Relaxed structures: Al4C3

Hydrostatic pressure was applied to Al4C3. The atoms and the lattice relaxed at each pressure.

Al4C3 (R-3m), relaxed in AM05 (VASP):
{"group": "R-3m", "cell": {"a": 3.338, "c": 24.963}, "sites": [["Al", "6c", 0, 0, 0.13], ["Al", "6c", 0, 0, 0.2935], ["C", "3a", 0, 0, 0], ["C", "6c", 0, 0, 0.2166]]}

Al4C3 (R-3m), at 4 GPa, relaxed in AM05 (VASP):
{"group": "R-3m", "cell": {"a": 3.313, "c": 24.763}, "sites": [["Al", "6c", 0, 0, 0.1299], ["Al", "6c", 0, 0, 0.2935], ["C", "3a", 0, 0, 0], ["C", "6c", 0, 0, 0.2166]]}

Al4C3 (R-3m), at 4 GPa, relaxed in r2SCAN (VASP):
{"group": "R-3m", "cell": {"a": 3.31, "c": 24.733}, "sites": [["Al", "6c", 0, 0, 0.1301], ["Al", "6c", 0, 0, 0.2936], ["C", "3a", 0, 0, 0], ["C", "6c", 0, 0, 0.2167]]}

Al4C3 (R-3m), at 8 GPa, relaxed in AM05 (VASP):
{"group": "R-3m", "cell": {"a": 3.29, "c": 24.58}, "sites": [["Al", "6c", 0, 0, 0.1299], ["Al", "6c", 0, 0, 0.2936], ["C", "3a", 0, 0, 0], ["C", "6c", 0, 0, 0.2166]]}

Al4C3 (R-3m), at 8 GPa, relaxed in r2SCAN (VASP):
{"group": "R-3m", "cell": {"a": 3.288, "c": 24.557}, "sites": [["Al", "6c", 0, 0, 0.1301], ["Al", "6c", 0, 0, 0.2936], ["C", "3a", 0, 0, 0], ["C", "6c", 0, 0, 0.2167]]}

Al4C3 (R-3m), at 12 GPa, relaxed in PBEsol (Quantum ESPRESSO):
{"group": "R-3m", "cell": {"a": 3.269, "c": 24.427}, "sites": [["Al", "6c", 0, 0, 0.1298], ["Al", "6c", 0, 0, 0.2937], ["C", "3a", 0, 0, 0], ["C", "6c", 0, 0, 0.2166]]}

Al4C3 (R-3m), at 12 GPa, relaxed in AM05 (VASP):
{"group": "R-3m", "cell": {"a": 3.269, "c": 24.411}, "sites": [["Al", "6c", 0, 0, 0.1298], ["Al", "6c", 0, 0, 0.2936], ["C", "3a", 0, 0, 0], ["C", "6c", 0, 0, 0.2166]]}

Al4C3 (R-3m), at 12 GPa, relaxed in r2SCAN (VASP):
{"group": "R-3m", "cell": {"a": 3.268, "c": 24.394}, "sites": [["Al", "6c", 0, 0, 0.13], ["Al", "6c", 0, 0, 0.2937], ["C", "3a", 0, 0, 0], ["C", "6c", 0, 0, 0.2167]]}

Al4C3 (R-3m), at 16 GPa, relaxed in PBEsol (Quantum ESPRESSO):
{"group": "R-3m", "cell": {"a": 3.249, "c": 24.269}, "sites": [["Al", "6c", 0, 0, 0.1298], ["Al", "6c", 0, 0, 0.2937], ["C", "3a", 0, 0, 0], ["C", "6c", 0, 0, 0.2166]]}

Al4C3 (R-3m), at 16 GPa, relaxed in AM05 (VASP):
{"group": "R-3m", "cell": {"a": 3.25, "c": 24.254}, "sites": [["Al", "6c", 0, 0, 0.1298], ["Al", "6c", 0, 0, 0.2937], ["C", "3a", 0, 0, 0], ["C", "6c", 0, 0, 0.2166]]}

Al4C3 (R-3m), at 16 GPa, relaxed in r2SCAN (VASP):
{"group": "R-3m", "cell": {"a": 3.249, "c": 24.242}, "sites": [["Al", "6c", 0, 0, 0.13], ["Al", "6c", 0, 0, 0.2937], ["C", "3a", 0, 0, 0], ["C", "6c", 0, 0, 0.2167]]}
